Relaxed structures: W4MoC5

A uniaxial stress strained W4MoC5 along [010]. Positive strain is tensile. Indices refer to the conventional cell of the ordered crystal (Cm). On the hexagonal axes of the simpler crystal in which Mo and W aren't told apart, [010] is of the type <11-20>. The atoms and the rest of the lattice relaxed, so that the only stress is the imposed one.

W4MoC5 (Cm), -1% uniaxial strain along [010], relaxed in r2SCAN (VASP):
{"group": "Cm", "cell": {"a": 7.611, "b": 2.887, "c": 9.91, "beta": 107.52}, "sites": [["C", "2a", 0.0994, 0, 0.2328], ["C", "2a", 0.2003, 0.5, 0.6332], ["C", "2a", 0.2997, 0, 0.0334], ["C", "2a", 0.3996, 0.5, 0.4333], ["C", "2a", 0.4997, 0, 0.833], ["Mo", "2a", 0.0996, 0.5, 0.3998], ["W", "2a", 0.0002, 0, 0.0002], ["W", "2a", 0.2003, 0, 0.8001], ["W", "2a", 0.3008, 0.5, 0.2009], ["W", "2a", 0.4005, 0, 0.5999]]}

W4MoC5 (Cm), -1% uniaxial strain along [010], relaxed in PBEsol (GPAW):
{"group": "Cm", "cell": {"a": 7.569, "b": 2.867, "c": 9.86, "beta": 107.63}, "sites": [["C", "2a", 0.0994, 0, 0.2331], ["C", "2a", 0.2001, 0.5, 0.633], ["C", "2a", 0.2997, 0, 0.0334], ["C", "2a", 0.3996, 0.5, 0.4332], ["C", "2a", 0.4996, 0, 0.8329], ["Mo", "2a", 0.0997, 0.5, 0.3998], ["W", "2a", 0.0002, 0, 0.0003], ["W", "2a", 0.2003, 0, 0.8001], ["W", "2a", 0.3009, 0.5, 0.2011], ["W", "2a", 0.4004, 0, 0.5998]]}

W4MoC5 (Cm), -2% uniaxial strain along [010], relaxed in r2SCAN (VASP):
{"group": "Cm", "cell": {"a": 7.626, "b": 2.858, "c": 9.927, "beta": 107.42}, "sites": [["C", "2a", 0.0991, 0, 0.2327], ["C", "2a", 0.2001, 0.5, 0.6331], ["C", "2a", 0.2995, 0, 0.0332], ["C", "2a", 0.3993, 0.5, 0.433], ["C", "2a", 0.4994, 0, 0.8329], ["Mo", "2a", 0.0999, 0.5, 0.3999], ["W", "2a", 0.0004, 0, 0.0004], ["W", "2a", 0.2005, 0, 0.8003], ["W", "2a", 0.301, 0.5, 0.2011], ["W", "2a", 0.4007, 0, 0.6001]]}

W4MoC5 (Cm), -2% uniaxial strain along [010], relaxed in PBEsol (GPAW):
{"group": "Cm", "cell": {"a": 7.585, "b": 2.838, "c": 9.877, "beta": 107.54}, "sites": [["C", "2a", 0.0991, 0, 0.2329], ["C", "2a", 0.1998, 0.5, 0.6328], ["C", "2a", 0.2994, 0, 0.0333], ["C", "2a", 0.3994, 0.5, 0.4329], ["C", "2a", 0.4993, 0, 0.8328], ["Mo", "2a", 0.1, 0.5, 0.4], ["W", "2a", 0.0005, 0, 0.0005], ["W", "2a", 0.2006, 0, 0.8002], ["W", "2a", 0.3012, 0.5, 0.2013], ["W", "2a", 0.4007, 0, 0.6]]}

W4MoC5 (Cm), -3% uniaxial strain along [010], relaxed in r2SCAN (VASP):
{"group": "Cm", "cell": {"a": 7.642, "b": 2.829, "c": 9.944, "beta": 107.33}, "sites": [["C", "2a", 0.0988, 0, 0.2326], ["C", "2a", 0.1999, 0.5, 0.633], ["C", "2a", 0.2993, 0, 0.0331], ["C", "2a", 0.3992, 0.5, 0.4328], ["C", "2a", 0.4993, 0, 0.8328], ["Mo", "2a", 0.1001, 0.5, 0.4], ["W", "2a", 0.0006, 0, 0.0005], ["W", "2a", 0.2008, 0, 0.8004], ["W", "2a", 0.3012, 0.5, 0.2012], ["W", "2a", 0.401, 0, 0.6002]]}

W4MoC5 (Cm), -3% uniaxial strain along [010], relaxed in PBEsol (GPAW):
{"group": "Cm", "cell": {"a": 7.601, "b": 2.809, "c": 9.895, "beta": 107.45}, "sites": [["C", "2a", 0.0988, 0, 0.2328], ["C", "2a", 0.1996, 0.5, 0.6327], ["C", "2a", 0.2992, 0, 0.0331], ["C", "2a", 0.3992, 0.5, 0.4327], ["C", "2a", 0.499, 0, 0.8326], ["Mo", "2a", 0.1002, 0.5, 0.4002], ["W", "2a", 0.0007, 0, 0.0006], ["W", "2a", 0.2009, 0, 0.8004], ["W", "2a", 0.3014, 0.5, 0.2014], ["W", "2a", 0.401, 0, 0.6002]]}

W4MoC5 (Cm), -3% uniaxial strain along [010], other dimensions held, relaxed in r2SCAN (VASP):
{"group": "Cm", "cell": {"a": 7.596, "b": 2.829, "c": 9.894, "beta": 107.61}, "sites": [["C", "2a", 0.099, 0, 0.2328], ["C", "2a", 0.1999, 0.5, 0.6329], ["C", "2a", 0.2994, 0, 0.0332], ["C", "2a", 0.3993, 0.5, 0.4329], ["C", "2a", 0.4993, 0, 0.8328], ["Mo", "2a", 0.1, 0.5, 0.4], ["W", "2a", 0.0005, 0, 0.0005], ["W", "2a", 0.2006, 0, 0.8003], ["W", "2a", 0.3012, 0.5, 0.2012], ["W", "2a", 0.4008, 0, 0.6001]]}

W4MoC5 (Cm), -3% uniaxial strain along [010], other dimensions held, relaxed in PBEsol (GPAW):
{"group": "Cm", "cell": {"a": 7.555, "b": 2.809, "c": 9.844, "beta": 107.72}, "sites": [["C", "2a", 0.0991, 0, 0.233], ["C", "2a", 0.1996, 0.5, 0.6327], ["C", "2a", 0.2993, 0, 0.0332], ["C", "2a", 0.3993, 0.5, 0.4328], ["C", "2a", 0.4992, 0, 0.8327], ["Mo", "2a", 0.1002, 0.5, 0.4001], ["W", "2a", 0.0006, 0, 0.0006], ["W", "2a", 0.2007, 0, 0.8003], ["W", "2a", 0.3013, 0.5, 0.2014], ["W", "2a", 0.4007, 0, 0.6]]}
